Relaxed structures: BaSrTe2O6

Biaxial strain was applied to BaSrTe2O6 in the (001) plane. Positive strain is tensile. Indices refer to the conventional cell of the ordered crystal (Pm). The atoms and the rest of the lattice relaxed, so that the only stress is the imposed one.

BaSrTe2O6 (Pm), +1% biaxial strain in the (001) plane, relaxed in LDA (VASP):
{"group": "Pm", "cell": {"a": 4.347, "b": 5.903, "c": 6.804, "beta": 106.16}, "sites": [["Ba", "1b", 0.3337, 0.5, 0.6804], ["O", "1a", 0.3814, 0, 0.9069], ["O", "1b", 0.6239, 0.5, 0.116], ["O", "2c", 0.1769, 0.2537, 0.3209], ["O", "2c", 0.8227, 0.2316, 0.6651], ["Sr", "1a", 0.6636, 0, 0.3243], ["Te", "1a", 0.9264, 0, 0.8619], ["Te", "1b", 0.0718, 0.5, 0.1386]]}

BaSrTe2O6 (Pm), +2% biaxial strain in the (001) plane, relaxed in LDA (VASP):
{"group": "Pm", "cell": {"a": 4.39, "b": 5.961, "c": 6.771, "beta": 106.53}, "sites": [["Ba", "1b", 0.3342, 0.5, 0.6805], ["O", "1a", 0.3776, 0, 0.9108], ["O", "1b", 0.6279, 0.5, 0.1128], ["O", "2c", 0.1773, 0.2549, 0.3201], ["O", "2c", 0.8235, 0.231, 0.666], ["Sr", "1a", 0.6605, 0, 0.3234], ["Te", "1a", 0.9278, 0, 0.8631], ["Te", "1b", 0.0704, 0.5, 0.1372]]}

BaSrTe2O6 (Pm), +3% biaxial strain in the (001) plane, relaxed in LDA (VASP):
{"group": "Pm", "cell": {"a": 4.432, "b": 6.02, "c": 6.74, "beta": 106.86}, "sites": [["Ba", "1b", 0.3343, 0.5, 0.6808], ["O", "1a", 0.3734, 0, 0.9144], ["O", "1b", 0.6327, 0.5, 0.1092], ["O", "2c", 0.178, 0.2563, 0.3193], ["O", "2c", 0.8239, 0.2303, 0.6669], ["Sr", "1a", 0.6571, 0, 0.3229], ["Te", "1a", 0.9283, 0, 0.8644], ["Te", "1b", 0.0703, 0.5, 0.1358]]}

BaSrTe2O6 (Pm), +3% biaxial strain in the (001) plane, other dimensions held, relaxed in LDA (VASP):
{"group": "Pm", "cell": {"a": 4.433, "b": 6.02, "c": 6.857, "beta": 106.22}, "sites": [["Ba", "1b", 0.3355, 0.5, 0.6802], ["O", "1a", 0.3706, 0, 0.9132], ["O", "1b", 0.6346, 0.5, 0.1077], ["O", "2c", 0.1773, 0.2575, 0.3205], ["O", "2c", 0.8247, 0.2296, 0.6667], ["Sr", "1a", 0.656, 0, 0.3244], ["Te", "1a", 0.926, 0, 0.8612], ["Te", "1b", 0.0733, 0.5, 0.1389]]}
